Computed properties of TiAuZn4 (P6/mmm)

This crystal was built from ZrAuZn4 (P6/mmm) by replacing Zr by Ti.

How was it computed?
The geometry is from r2SCAN (our DFT code, 500 eV cutoff) under symmetry constraints. Values from PBEsol (our DFT code) follow a separate relaxation.

Computing times, on virtual CPUs of a shared AMD EPYC server
Method | k-points | One run
r2SCAN (our DFT code) | 11×11×7 | 30 s on 1 CPU
PBEsol (our DFT code) | 11×11×7 | 23 s on 1 CPU
r2SCAN+SOC (our DFT code) | 11×11×7 | 70 s on 1 CPU
rMS-RPBEl (VASP) | 11×11×7 | not given
HSE06 (our DFT code) | 9×9×6 | 37 s on 6 CPUs
PBEsol+DMFT (w2dynamics) | 14×14×10 | not given
One run is the wall time to compute the 6-atom cell from scratch, at fixed geometry with those k-points, plus any analysis of its bands, orbitals and charges, which differs between methods. DMFT's k-points and times are for primitive cells, which can have fewer atoms, and one run covers its bands and all the iterations of its loop.

The plasma energy is the unscreened one, from the bands' slopes on the Fermi surface, which was sampled on a fine grid of its own, and not on the k-mesh. It is not the plasmon's energy, which is shifted by transitions between bands. Among metals that have been measured, Drude fits to optical data mostly come within 10% of such values for simple and noble metals. They are up to about 40% lower for transition metals and their compounds, and lower still for strongly correlated ones. The mean over directions is a root mean square. Spin-orbit coupling can matter with Au: in tests on metals with 5d elements, it lowered the plasma energy by 5% typically and 17% at most. The resistivity is only the part that phonons cause in a perfect, ordered crystal, by the Boltzmann equation with harmonic phonons and no thermal expansion. In tests, half of 74 compounds measured 1.1 to 2 times r2SCAN's value, or 1.2 to 2.1 times PBEsol's, in part from their defects. A quarter measured more, carbides often several times as much, and a few about a third less than was computed. Spin-orbit coupling is left out, and can matter with Au: in tests with Ta, W, Re, Ir and Pt, leaving it out put the resistivity 4 to 36% low. The mean over directions is the inverse of the mean conductivity, and is near a polycrystal's value.

What does the calculation predict?
Method | Formation energy (eV/atom) | Volume per atom (Å³) | Resistivity from phonons at 300 K (mean over directions), in μΩ cm | Drude plasma energy (mean over directions), in eV
r2SCAN | −0.217 | 14.95 | 23.1 | 4.94
PBEsol | −0.219 | 14.67 | 20.9 | 4.83

It has no band gap in r2SCAN, and the states at the Fermi level are mainly Ti d. It has none in HSE06 either. Dynamical mean-field theory (PBEsol+DMFT in w2dynamics; U = 3.7 eV and J = 0.57 eV on Ti d) describes the paramagnet at 600 K. Such results depend on U and J. The paramagnet is a Fermi liquid. It has a mass enhancement of 1.3 and no large unscreened d moment.

What is known of its stability?
At 0 K, r2SCAN finds no imaginary vibration in a supercell of 192 atoms.

Where are the atoms?
data_TiAuZn4
_symmetry_space_group_name_H-M 'P6/mmm'
_symmetry_Int_Tables_number 191
_cell_length_a 4.266
_cell_length_b 4.266
_cell_length_c 5.693
_cell_angle_alpha 90
_cell_angle_beta 90
_cell_angle_gamma 120
loop_
_atom_site_label
_atom_site_fract_x
_atom_site_fract_y
_atom_site_fract_z
Zn1 0.3333 0.6667 0.2418
Ti1 0 0 0
Au1 0 0 0.5